VPt3SSe7 (P3m1)

VPt3SSe7 was built from TiPt3SSe7 (P3m1; itself made from PtSe2 by substitution) by replacing Ti by V.

The DFT code relaxed the cell in PBE+D3(BJ), with the DFT code's soft PAW datasets, plane waves to 420 eV, Gaussian smearing of 0.1 eV.

Computing times, on virtual CPUs of a shared Intel Xeon (Granite Rapids) server
Method | k-points | One run
PBE+D3(BJ) | 11×11×2 | 2.5 min on 8 CPUs
r2SCAN+D3(BJ)-ATM | 11×11×2 | 3 min on 6 CPUs
One run is the wall time to compute the 12-atom cell from scratch, at fixed geometry with those k-points, plus any analysis of its bands, orbitals and charges, which differs between methods.

The density of states is a broadened average over interpolated bands, and can be 20% or more from the value at the Fermi level itself. The formation energy's elemental references include the S8 molecule. Bulk VPt3SSe7 was computed with parallel spins. At its relaxed geometry under PBE+D3(BJ), the lower of two antiparallel starts ends within 15 meV per magnetic atom, so the true order is left open.

The crystal is trigonal (P3m1). Its primitive cell in fractional coordinates:
a, b, c = 3.695, 3.695, 19.986 Å; α, β, γ = 90°, 90°, 120°
S 0 0 0.5626
V 0.6667 0.3333 0.5056
Se 0 0 0.8175
Se 0.3333 0.6667 0.9338
Se 0.3333 0.6667 0.6855
Se 0 0 0.3145
Se 0.3333 0.6667 0.4328
Se 0 0 0.0658
Se 0.3333 0.6667 0.1822
Pt 0.6667 0.3333 0.9998
Pt 0.6667 0.3333 0.752
Pt 0.6667 0.3333 0.248

Property | PBE+D3(BJ)
Formation energy (eV/atom) | −0.447
Spin moment per atom (μB) | 0.12
Volume per atom (Å³) | 19.70
Density of states within 0.4 eV of E_F (states/eV per atom) | 0.37

It has no band gap in PBE+D3(BJ).